Relaxed structures: VNi2

Films of VNi2 with (110) faces were cut to different thicknesses. Each has the bulk's composition, and bare surfaces. The in-plane lattice was held at the bulk's, and all atoms relaxed.

The (110) surface of VNi2 (Immm), 4.1 Å film, relaxed in PBEsol (VASP):
6
Lattice="4.3285 0.0001 0 -2.1501 3.7403 0 0 0 15.0363" pbc="T T F"
V -0.631 1.098 6.536
Ni 1.547 2.403 6.559
Ni -0.676 3.612 6.559
Ni 2.844 0.147 8.477
Ni 0.62 1.356 8.477
V -1.529 2.661 8.5

The (110) surface of VNi2 (Immm), 6.1 Å film, relaxed in PBEsol (VASP):
9
Lattice="4.3285 0.0001 0 -2.1501 3.7403 0 0 0 17.0726" pbc="T T F"
V -0.616 1.072 6.517
Ni 1.529 2.371 6.55
Ni -0.64 3.612 6.55
Ni 2.898 0.023 8.536
Ni 0.7 1.248 8.536
V -1.44 2.506 8.536
Ni 2.088 1.399 10.523
Ni -0.082 2.64 10.523
V -0.115 0.199 10.555

The (110) surface of VNi2 (Immm), 8.1 Å film, relaxed in PBEsol (VASP):
12
Lattice="4.3285 0.0001 0 -2.1501 3.7403 0 0 0 19.1089" pbc="T T F"
V -0.615 1.069 6.511
Ni 1.526 2.379 6.543
Ni -0.646 3.619 6.543
Ni 2.885 0.019 8.528
Ni 0.71 1.256 8.528
V -1.439 2.504 8.509
V -0.012 0.021 10.6
Ni 2.167 1.268 10.581
Ni -0.008 2.506 10.581
Ni 1.351 0.145 12.566
V -0.836 1.455 12.598
Ni 1.373 2.646 12.566
